Relaxed structures: MgPb3Sn2Se6

In MgPb3Sn2Se6, every Se atom was replaced by S or Te. Each began in the structure of MgPb3Sn2Se6, and the atoms and the lattice relaxed within its symmetry.

MgPb3Sn2Se6 (P3m1), relaxed in PBEsol (VASP):
{"group": "P3m1", "cell": {"a": 4.203, "c": 20.71}, "sites": [["Mg", "1a", 0, 0, 0.0013], ["Pb", "1b", "1/3", "2/3", 0.1604], ["Pb", "1b", "1/3", "2/3", 0.6677], ["Pb", "1c", "2/3", "1/3", 0.8425], ["Se", "1a", 0, 0, 0.2484], ["Se", "1a", 0, 0, 0.7552], ["Se", "1b", "1/3", "2/3", 0.4141], ["Se", "1b", "1/3", "2/3", 0.933], ["Se", "1c", "2/3", "1/3", 0.0701], ["Se", "1c", "2/3", "1/3", 0.5793], ["Sn", "1a", 0, 0, 0.4969], ["Sn", "1c", "2/3", "1/3", 0.331]]}

MgPb3Sn2Se6 (P3m1), relaxed in vdW-DF2 (VASP):
{"group": "P3m1", "cell": {"a": 4.403, "c": 21.793}, "sites": [["Mg", "1a", 0, 0, 0.0009], ["Pb", "1b", "1/3", "2/3", 0.1585], ["Pb", "1b", "1/3", "2/3", 0.6692], ["Pb", "1c", "2/3", "1/3", 0.8434], ["Se", "1a", 0, 0, 0.2461], ["Se", "1a", 0, 0, 0.7566], ["Se", "1b", "1/3", "2/3", 0.414], ["Se", "1b", "1/3", "2/3", 0.9342], ["Se", "1c", "2/3", "1/3", 0.0681], ["Se", "1c", "2/3", "1/3", 0.5816], ["Sn", "1a", 0, 0, 0.4978], ["Sn", "1c", "2/3", "1/3", 0.3297]]}

MgPb3Sn2Se6 (P3m1), relaxed in HSE06 (VASP):
{"group": "P3m1", "cell": {"a": 4.237, "c": 20.942}, "sites": [["Mg", "1a", 0, 0, 0.0012], ["Pb", "1b", "1/3", "2/3", 0.1597], ["Pb", "1b", "1/3", "2/3", 0.668], ["Pb", "1c", "2/3", "1/3", 0.843], ["Se", "1a", 0, 0, 0.2479], ["Se", "1a", 0, 0, 0.7556], ["Se", "1b", "1/3", "2/3", 0.414], ["Se", "1b", "1/3", "2/3", 0.9332], ["Se", "1c", "2/3", "1/3", 0.0699], ["Se", "1c", "2/3", "1/3", 0.5799], ["Sn", "1a", 0, 0, 0.497], ["Sn", "1c", "2/3", "1/3", 0.3306]]}

MgPb3Sn2S6 (P3m1), relaxed in PBEsol (VASP):
{"group": "P3m1", "cell": {"a": 4.046, "c": 20.03}, "sites": [["Mg", "1a", 0, 0, 0.0015], ["Pb", "1b", "1/3", "2/3", 0.1595], ["Pb", "1b", "1/3", "2/3", 0.668], ["Pb", "1c", "2/3", "1/3", 0.8436], ["S", "1a", 0, 0, 0.248], ["S", "1a", 0, 0, 0.7558], ["S", "1b", "1/3", "2/3", 0.4138], ["S", "1b", "1/3", "2/3", 0.9344], ["S", "1c", "2/3", "1/3", 0.0688], ["S", "1c", "2/3", "1/3", 0.5792], ["Sn", "1a", 0, 0, 0.4969], ["Sn", "1c", "2/3", "1/3", 0.3306]]}

MgPb3Sn2S6 (P3m1), relaxed in HSE06 (VASP):
{"group": "P3m1", "cell": {"a": 4.081, "c": 20.245}, "sites": [["Mg", "1a", 0, 0, 0.0012], ["Pb", "1b", "1/3", "2/3", 0.1586], ["Pb", "1b", "1/3", "2/3", 0.6683], ["Pb", "1c", "2/3", "1/3", 0.844], ["S", "1a", 0, 0, 0.2473], ["S", "1a", 0, 0, 0.7565], ["S", "1b", "1/3", "2/3", 0.4138], ["S", "1b", "1/3", "2/3", 0.9346], ["S", "1c", "2/3", "1/3", 0.0687], ["S", "1c", "2/3", "1/3", 0.5801], ["Sn", "1a", 0, 0, 0.4969], ["Sn", "1c", "2/3", "1/3", 0.33]]}

MgPb3Sn2Te6 (P3m1), relaxed in PBEsol (VASP):
{"group": "P3m1", "cell": {"a": 4.459, "c": 21.884}, "sites": [["Mg", "1a", 0, 0, 0.0013], ["Pb", "1b", "1/3", "2/3", 0.1623], ["Pb", "1b", "1/3", "2/3", 0.6668], ["Pb", "1c", "2/3", "1/3", 0.8405], ["Sn", "1a", 0, 0, 0.497], ["Sn", "1c", "2/3", "1/3", 0.3318], ["Te", "1a", 0, 0, 0.2498], ["Te", "1a", 0, 0, 0.7538], ["Te", "1b", "1/3", "2/3", 0.4146], ["Te", "1b", "1/3", "2/3", 0.9299], ["Te", "1c", "2/3", "1/3", 0.0732], ["Te", "1c", "2/3", "1/3", 0.579]]}

MgPb3Sn2Te6 (P3m1), relaxed in vdW-DF2 (VASP):
{"group": "P3m1", "cell": {"a": 4.689, "c": 23.133}, "sites": [["Mg", "1a", 0, 0, 0.0009], ["Pb", "1b", "1/3", "2/3", 0.1605], ["Pb", "1b", "1/3", "2/3", 0.6683], ["Pb", "1c", "2/3", "1/3", 0.8415], ["Sn", "1a", 0, 0, 0.4978], ["Sn", "1c", "2/3", "1/3", 0.3305], ["Te", "1a", 0, 0, 0.2474], ["Te", "1a", 0, 0, 0.7552], ["Te", "1b", "1/3", "2/3", 0.4144], ["Te", "1b", "1/3", "2/3", 0.9313], ["Te", "1c", "2/3", "1/3", 0.071], ["Te", "1c", "2/3", "1/3", 0.5812]]}

MgPb3Sn2Te6 (P3m1), relaxed in HSE06 (VASP):
{"group": "P3m1", "cell": {"a": 4.497, "c": 22.129}, "sites": [["Mg", "1a", 0, 0, 0.0012], ["Pb", "1b", "1/3", "2/3", 0.1619], ["Pb", "1b", "1/3", "2/3", 0.6669], ["Pb", "1c", "2/3", "1/3", 0.8409], ["Sn", "1a", 0, 0, 0.4969], ["Sn", "1c", "2/3", "1/3", 0.3316], ["Te", "1a", 0, 0, 0.2495], ["Te", "1a", 0, 0, 0.7541], ["Te", "1b", "1/3", "2/3", 0.4145], ["Te", "1b", "1/3", "2/3", 0.9304], ["Te", "1c", "2/3", "1/3", 0.0727], ["Te", "1c", "2/3", "1/3", 0.5793]]}

MgPb3Sn2S6 (P3m1), held on the lattice of MgPb3Sn2Se6, relaxed in HSE06 (VASP):
{"group": "P3m1", "cell": {"a": 4.237, "c": 20.943}, "sites": [["Mg", "1a", 0, 0, 0.9886], ["Pb", "1b", "1/3", "2/3", 0.1513], ["Pb", "1b", "1/3", "2/3", 0.6595], ["Pb", "1c", "2/3", "1/3", 0.8348], ["S", "1a", 0, 0, 0.2559], ["S", "1a", 0, 0, 0.7636], ["S", "1b", "1/3", "2/3", 0.4224], ["S", "1b", "1/3", "2/3", 0.9435], ["S", "1c", "2/3", "1/3", 0.0797], ["S", "1c", "2/3", "1/3", 0.5883], ["Sn", "1a", 0, 0, 0.4895], ["Sn", "1c", "2/3", "1/3", 0.3229]]}
